Relaxed structures: LaCoGe3

Biaxial strain was applied to LaCoGe3 in the (001) plane. Positive strain is tensile. The atoms and the rest of the lattice relaxed, so that the only stress is the imposed one.

LaCoGe3 (I4mm), relaxed in LDA (GPAW):
{"group": "I4mm", "cell": {"a": 4.269, "c": 9.704}, "sites": [["Co", "2a", 0, 0, 0.6605], ["Ge", "2a", 0, 0, 0.4279], ["Ge", "4b", 0, 0.5, 0.253], ["La", "2a", 0, 0, 0.9957]]}

LaCoGe3 (I4mm), -2% biaxial strain in the (001) plane, relaxed in r2SCAN (VASP):
{"group": "I4mm", "cell": {"a": 4.252, "c": 9.98}, "sites": [["Co", "2a", 0, 0, 0.6585], ["Ge", "2a", 0, 0, 0.4285], ["Ge", "4b", 0, 0.5, 0.2538], ["La", "2a", 0, 0, 0.9956]]}

LaCoGe3 (I4mm), -2% biaxial strain in the (001) plane, relaxed in PBEsol (VASP):
{"group": "I4mm", "cell": {"a": 4.216, "c": 9.923}, "sites": [["Co", "2a", 0, 0, 0.6579], ["Ge", "2a", 0, 0, 0.4284], ["Ge", "4b", 0, 0.5, 0.2538], ["La", "2a", 0, 0, 0.9962]]}

LaCoGe3 (I4mm), -1% biaxial strain in the (001) plane, relaxed in r2SCAN (VASP):
{"group": "I4mm", "cell": {"a": 4.295, "c": 9.912}, "sites": [["Co", "2a", 0, 0, 0.6596], ["Ge", "2a", 0, 0, 0.4283], ["Ge", "4b", 0, 0.5, 0.2535], ["La", "2a", 0, 0, 0.9952]]}

LaCoGe3 (I4mm), -1% biaxial strain in the (001) plane, relaxed in PBEsol (VASP):
{"group": "I4mm", "cell": {"a": 4.259, "c": 9.853}, "sites": [["Co", "2a", 0, 0, 0.6592], ["Ge", "2a", 0, 0, 0.4281], ["Ge", "4b", 0, 0.5, 0.2535], ["La", "2a", 0, 0, 0.9959]]}

LaCoGe3 (I4mm), +1% biaxial strain in the (001) plane, relaxed in r2SCAN (VASP):
{"group": "I4mm", "cell": {"a": 4.382, "c": 9.776}, "sites": [["Co", "2a", 0, 0, 0.6616], ["Ge", "2a", 0, 0, 0.4272], ["Ge", "4b", 0, 0.5, 0.2531], ["La", "2a", 0, 0, 0.9951]]}

LaCoGe3 (I4mm), +1% biaxial strain in the (001) plane, relaxed in PBEsol (VASP):
{"group": "I4mm", "cell": {"a": 4.345, "c": 9.711}, "sites": [["Co", "2a", 0, 0, 0.6614], ["Ge", "2a", 0, 0, 0.427], ["Ge", "4b", 0, 0.5, 0.2529], ["La", "2a", 0, 0, 0.9958]]}

LaCoGe3 (I4mm), +2% biaxial strain in the (001) plane, relaxed in r2SCAN (VASP):
{"group": "I4mm", "cell": {"a": 4.425, "c": 9.706}, "sites": [["Co", "2a", 0, 0, 0.6625], ["Ge", "2a", 0, 0, 0.4264], ["Ge", "4b", 0, 0.5, 0.253], ["La", "2a", 0, 0, 0.9952]]}

LaCoGe3 (I4mm), +2% biaxial strain in the (001) plane, relaxed in PBEsol (VASP):
{"group": "I4mm", "cell": {"a": 4.388, "c": 9.639}, "sites": [["Co", "2a", 0, 0, 0.6624], ["Ge", "2a", 0, 0, 0.4262], ["Ge", "4b", 0, 0.5, 0.2528], ["La", "2a", 0, 0, 0.996]]}

LaCoGe3 (I4mm), +2% biaxial strain in the (001) plane, relaxed in LDA (GPAW):
{"group": "I4mm", "cell": {"a": 4.355, "c": 9.558}, "sites": [["Co", "2a", 0, 0, 0.6627], ["Ge", "2a", 0, 0, 0.4264], ["Ge", "4b", 0, 0.5, 0.2525], ["La", "2a", 0, 0, 0.9959]]}

LaCoGe3 (I4mm), +2% biaxial strain in the (001) plane, other dimensions held, relaxed in r2SCAN (VASP):
{"group": "I4mm", "cell": {"a": 4.425, "c": 9.845}, "sites": [["Co", "2a", 0, 0, 0.6624], ["Ge", "2a", 0, 0, 0.4281], ["Ge", "4b", 0, 0.5, 0.2529], ["La", "2a", 0, 0, 0.9939]]}

LaCoGe3 (I4mm), +2% biaxial strain in the (001) plane, other dimensions held, relaxed in PBEsol (VASP):
{"group": "I4mm", "cell": {"a": 4.388, "c": 9.782}, "sites": [["Co", "2a", 0, 0, 0.6622], ["Ge", "2a", 0, 0, 0.4279], ["Ge", "4b", 0, 0.5, 0.2526], ["La", "2a", 0, 0, 0.9947]]}
